Relaxed structures: Al3GaAs4

In Al3GaAs4, one Ga atom in 4 was replaced by Be, Zn or In. All runs used one cell of 32 atoms, in which the atoms and the lattice relaxed.

Be substituting for Ga in Al3GaAs4 (P-43m), 1 in 4, relaxed in PBEsol (VASP):
{"group": "I-43m", "cell": {"a": 11.288}, "sites": [["Al", "24g", 0.0023, 0.2469, 0.2469], ["As", "8c", 0.1164, 0.1164, 0.1164], ["As", "24g", 0.1253, 0.3742, 0.3742], ["Be", "2a", 0, 0, 0], ["Ga", "6b", 0, 0, 0.5]]}

Zn substituting for Ga in Al3GaAs4 (P-43m), 1 in 4, relaxed in PBEsol (VASP):
{"group": "I-43m", "cell": {"a": 11.346}, "sites": [["Al", "24g", 0.0018, 0.2494, 0.7506], ["As", "8c", 0.1242, 0.1242, 0.8758], ["As", "24g", 0.1246, 0.1246, 0.3744], ["Ga", "6b", 0, 0, 0.5], ["Zn", "2a", 0, 0, 0]]}

In substituting for Ga in Al3GaAs4 (P-43m), 1 in 4, relaxed in PBEsol (VASP):
{"group": "I-43m", "cell": {"a": 11.403}, "sites": [["Al", "24g", 0.0002, 0.252, 0.252], ["As", "8c", 0.132, 0.132, 0.132], ["As", "24g", 0.124, 0.124, 0.6254], ["Ga", "6b", 0, 0, 0.5], ["In", "2a", 0, 0, 0]]}
